ZnPb2WO5 (P3m1)

ZnPb2WO5 was modelled from ZnGe2SnO5 (P3m1; itself made from Ge2Sb2Te5 by substitution) by replacing Ge by Pb, then replacing Sn by W.

We optimised the atoms and lattice with plane-wave rev-vdW-DF2 in VASP, keeping the symmetry.

Computing times, on virtual CPUs of a shared server
Method | k-points | One run
rev-vdW-DF2 (VASP) | 10×10×2 | 2.9 min on 2 CPUs
revTPSS (VASP) | 10×10×2 | 10 min on 2 CPUs
One run is the wall time to compute the 9-atom cell from scratch, at fixed geometry with those k-points, plus any analysis of its bands, orbitals and charges, which differs between methods.

A machine-learned potential finds that this structure, once disturbed, distorts and gains at least 206 meV per atom. The density of states is a broadened average over interpolated bands, and can be 20% or more from the value at the Fermi level itself.

The crystal is trigonal, P3m1 (No. 156), with a = 3.363 Å, c = 14.054 Å. Its sites are O 1a (0, 0, 0.0283), 1c (2/3, 1/3, 0.3126), 1b (1/3, 2/3, 0.7537), 1b (1/3, 2/3, 0.4121), 1c (2/3, 1/3, 0.5810); Zn 1a (0, 0, 0.5969); Pb 1b (1/3, 2/3, 0.1125), 1c (2/3, 1/3, 0.8369); W 1a (0, 0, 0.3659).

Property | rev-vdW-DF2
Formation energy (eV/atom) | −1.155
Volume per atom (Å³) | 15.30
Density of states at E_F (states/eV per atom) | 0.47

It has no band gap in rev-vdW-DF2, and the states at the Fermi level are mainly W d.